Crystal record: Ta2NbP3 (P-6)

This crystal was derived from Ta2NbN3 (P-6; itself made from TaN by substitution) by replacing N by P.

We optimised the atoms and lattice with plane-wave PBE in VASP, keeping the symmetry. For comparison we relaxed it with the machine-learned potential PET-OMat-S.

Computing times, on virtual CPUs of a shared server
Method | k-points | One run
PBE (VASP) | 7×7×10 | 88 s on 1 CPU
r2SCAN (VASP) | 7×7×10 | 2.1 min on 2 CPUs
PET-OMat-S | n/a | under 1 s on 1 CPU
One run is the wall time to compute the 6-atom cell from scratch, at fixed geometry with those k-points, plus any analysis of its bands, orbitals and charges, which differs between methods.

A machine-learned potential finds that this structure, once disturbed, distorts and gains at least 593 meV per atom. The density of states is a broadened average over interpolated bands, and can be 20% or more from the value at the Fermi level itself. The formation energy's elemental references include orthorhombic P.

The crystal is hexagonal, P-6 (No. 174), with a = 6.214 Å, c = 3.240 Å. Its sites are P 3j (0.0533, 0.3339, 0); Nb 1b (0, 0, 1/2); Ta 1e (2/3, 1/3, 0), 1d (1/3, 2/3, 1/2).

Method | Formation energy (eV/atom) | Volume per atom (Å³) | Bulk modulus (GPa) | Density of states at E_F (states/eV per atom)
PBE | −0.404 | 18.06 | n/a | 0.40
PET-OMat-S | −0.353 | 18.05 | 155 | n/a

It has no band gap in PBE, and the states at the Fermi level are mainly Ta d and Nb d.

At 0 K, PET-OMat-S finds it unstable, with imaginary vibration in a supercell of 12 atoms (down to 63i cm⁻¹).